Relaxed structures: Y6BS5

One point defect at a time was put into Y6BS5: S vacancy (site 1 of 3); S vacancy (site 2 of 3); S interstitial. The perfect cell has 36 atoms. Its lattice was held, and the atoms relaxed.

Y6BS5 (C2/m), relaxed in PBEsol:
{"group": "C2/m", "cell": {"a": 6.678, "b": 11.554, "c": 6.675, "beta": 109.47}, "sites": [["B", "2a", 0, 0, 0], ["S", "2d", 0, 0.5, 0.5], ["S", "4g", 0, 0.3342, 0], ["S", "4h", 0, 0.1717, 0.5], ["Y", "4i", 0.2348, 0, 0.7617], ["Y", "8j", 0.2362, 0.1574, 0.237]]}

A neutral S vacancy (site 1 of 3) in Y6BS5 (C2/m), 36-atom cell, relaxed in r2SCAN:
{"group": "C2/m", "cell": {"a": 12.956, "b": 11.711, "c": 11.049, "beta": 115.22}, "sites": [["B", "2c", 0, 0, 0.5], ["B", "4i", 0.1672, 0.5, 0.8334], ["S", "4g", 0, 0.3275, 0], ["S", "4h", 0, 0.3347, 0.5], ["S", "4i", 0.1664, 0.5, 0.3335], ["S", "8j", 0.1655, 0.1713, 0.3333], ["S", "8j", 0.1676, 0.1675, 0.8335], ["Y", "4i", 0.0003, 0, 0.7325], ["Y", "4i", 0.1658, 0.5, 0.0675], ["Y", "4i", 0.1696, 0.5, 0.6014], ["Y", "8j", 0.0101, 0.3436, 0.7561], ["Y", "8j", 0.1584, 0.1578, 0.5789], ["Y", "8j", 0.1754, 0.1559, 0.0879]]}

A neutral S vacancy (site 1 of 3) in Y6BS5 (C2/m), 36-atom cell, relaxed in PBEsol:
{"group": "C2/m", "cell": {"a": 12.783, "b": 11.554, "c": 10.903, "beta": 115.22}, "sites": [["B", "2c", 0, 0, 0.5], ["B", "4i", 0.1673, 0.5, 0.8334], ["S", "4g", 0, 0.3271, 0], ["S", "4h", 0, 0.3347, 0.5], ["S", "4i", 0.1664, 0.5, 0.3335], ["S", "8j", 0.1654, 0.171, 0.3329], ["S", "8j", 0.1678, 0.1672, 0.8338], ["Y", "4i", 0.0004, 0, 0.7336], ["Y", "4i", 0.1651, 0.5, 0.0693], ["Y", "4i", 0.1692, 0.5, 0.5988], ["Y", "8j", 0.0087, 0.3422, 0.7552], ["Y", "8j", 0.1596, 0.1591, 0.5796], ["Y", "8j", 0.1751, 0.1574, 0.0878]]}

A neutral S vacancy (site 2 of 3) in Y6BS5 (C2/m), 36-atom cell, relaxed in r2SCAN:
35
Lattice="1.1304 -5.8554 6.3784 1.1304 5.8554 6.3784 -9.0211 0 6.3798" pbc="T T T"
Y 0.076 -4.023 4.877
Y -3.314 -1.837 4.861
Y -0.124 0.008 4.872
Y -3.319 1.826 4.873
Y 0.088 4.031 4.883
S 1.127 -1.944 6.384
B -9.009 -0.01 6.385
B -2.266 -0.01 6.374
S -5.637 1.945 6.379
S 1.126 1.946 6.386
Y -1 -5.847 7.885
Y -7.961 -1.837 7.897
Y -1.211 -1.824 7.874
Y -4.374 -0.001 7.887
Y -7.956 1.826 7.886
Y -1.199 1.832 7.88
S -6.752 -3.855 9.587
S 0.004 -3.842 9.568
S -3.388 -2.012 9.565
S -6.758 0.007 9.582
S 0.004 0.001 9.568
S -3.392 2 9.55
S -6.756 3.843 9.572
S 0.004 3.849 9.568
Y -2.41 0.004 11.246
Y -5.567 -1.84 11.255
Y -5.565 1.833 11.258
S -1.119 -1.944 12.752
B -4.507 0.013 12.758
S -1.119 1.946 12.75
Y -3.447 -1.84 14.261
Y -6.604 0.004 14.269
Y -3.449 1.833 14.257
S -2.256 0.007 15.933
Y -4.64 -0.001 17.628

A neutral S vacancy (site 2 of 3) in Y6BS5 (C2/m), 36-atom cell, relaxed in PBEsol:
35
Lattice="1.115 -5.7769 6.2935 1.115 5.7769 6.2935 -8.9014 0 6.2953" pbc="T T T"
Y 0.062 -3.953 4.803
Y -3.273 -1.822 4.784
Y -0.101 0.01 4.793
Y -3.281 1.819 4.797
Y 0.074 3.963 4.808
S 1.112 -1.917 6.297
B -8.89 -0.008 6.3
B -2.235 -0.008 6.289
S -5.563 1.912 6.295
Y -1.007 -5.767 7.794
Y -7.853 -1.822 7.806
Y -1.183 -1.814 7.78
Y -4.323 0.004 7.797
Y -7.844 1.819 7.793
Y -1.171 1.824 7.785
S 0.003 -3.786 9.441
S -3.343 -1.988 9.435
S 0.003 0.001 9.441
S -3.346 1.973 9.425
S -6.667 3.788 9.448
S 0.003 3.797 9.441
S -6.664 -3.804 9.458
S -6.665 0.009 9.452
Y -5.502 -1.833 11.093
Y -2.359 0 11.083
Y -5.5 1.812 11.094
S -1.106 -1.917 12.584
B -4.448 0.011 12.588
S -7.784 1.922 12.596
S -1.111 1.922 12.58
Y -3.393 -1.833 14.083
Y -6.536 0 14.093
Y -3.395 1.812 14.082
S -2.231 0.009 15.724
Y -4.573 0.004 17.379

A neutral S interstitial in Y6BS5 (C2/m), 36-atom cell, relaxed in r2SCAN:
37
Lattice="1.1304 -5.8554 6.3784 1.1304 5.8554 6.3784 -9.0211 0 6.3798" pbc="T T T"
Y -2.084 -0.033 1.53
S -1.03 1.88 3.295
Y 0.105 -4.063 4.92
Y -3.245 -1.857 4.943
Y 0.106 4.013 4.916
Y -0.082 -0.124 4.976
S -2.546 0.609 5.781
S -5.621 -1.919 6.344
S 1.129 1.915 6.404
B -1.931 -0.573 6.868
Y -4.324 0.075 7.781
Y -7.939 -1.85 7.896
Y -1.183 1.722 7.88
Y -7.93 1.806 7.898
Y -1.008 -2.115 8.102
S -3.546 -1.822 9.396
S -3.36 2.051 9.544
S -6.776 -3.854 9.575
S -6.763 -0.003 9.566
S 0.038 -0.023 9.631
S -6.754 3.848 9.579
S 0.013 3.791 9.595
Y -2.552 -3.516 10.981
Y -2.44 0.016 11.241
Y -5.573 1.832 11.244
Y -5.603 -1.795 11.257
S -4.575 -3.86 12.734
S -7.834 -2.022 12.814
S -1.121 -1.914 12.762
B -4.528 0.034 12.751
S -1.111 1.874 12.784
B -7.879 5.82 12.786
Y -3.478 -1.793 14.214
Y -3.496 1.829 14.226
Y -6.609 -0.016 14.276
S -2.27 0.027 15.921
Y -4.649 0.009 17.615

A neutral S interstitial in Y6BS5 (C2/m), 36-atom cell, relaxed in PBEsol:
37
Lattice="1.115 -5.7769 6.2935 1.115 5.7769 6.2935 -8.9014 0 6.2953" pbc="T T T"
Y -2.074 -0.033 1.526
S -1.012 1.832 3.276
Y 0.094 -3.995 4.846
Y 0.093 3.943 4.84
Y -3.215 -1.84 4.866
Y -0.057 -0.133 4.902
S -2.501 0.611 5.71
S -5.55 -1.891 6.262
S 1.119 1.886 6.32
B -1.914 -0.579 6.791
Y -4.301 0.098 7.677
Y -7.827 -1.837 7.8
Y -1.159 1.721 7.786
Y -7.817 1.794 7.806
Y -0.976 -2.115 8.017
S -3.5 -1.774 9.256
S -6.687 -3.8 9.445
S -6.668 0 9.435
S -3.318 2.032 9.421
S 0.036 -0.024 9.499
S 0.012 3.733 9.466
S -6.666 3.792 9.453
Y -2.523 -3.475 10.803
Y -5.546 -1.785 11.087
Y -2.384 0.024 11.072
Y -5.508 1.824 11.087
S -4.517 -3.794 12.551
S -1.116 -1.89 12.586
B -4.463 0.028 12.578
S -1.095 1.852 12.616
B -7.776 5.742 12.617
S -7.73 -1.999 12.653
Y -3.425 -1.785 14.04
Y -3.438 1.823 14.049
Y -6.539 -0.019 14.103
S -2.236 0.02 15.713
Y -4.573 0.012 17.368
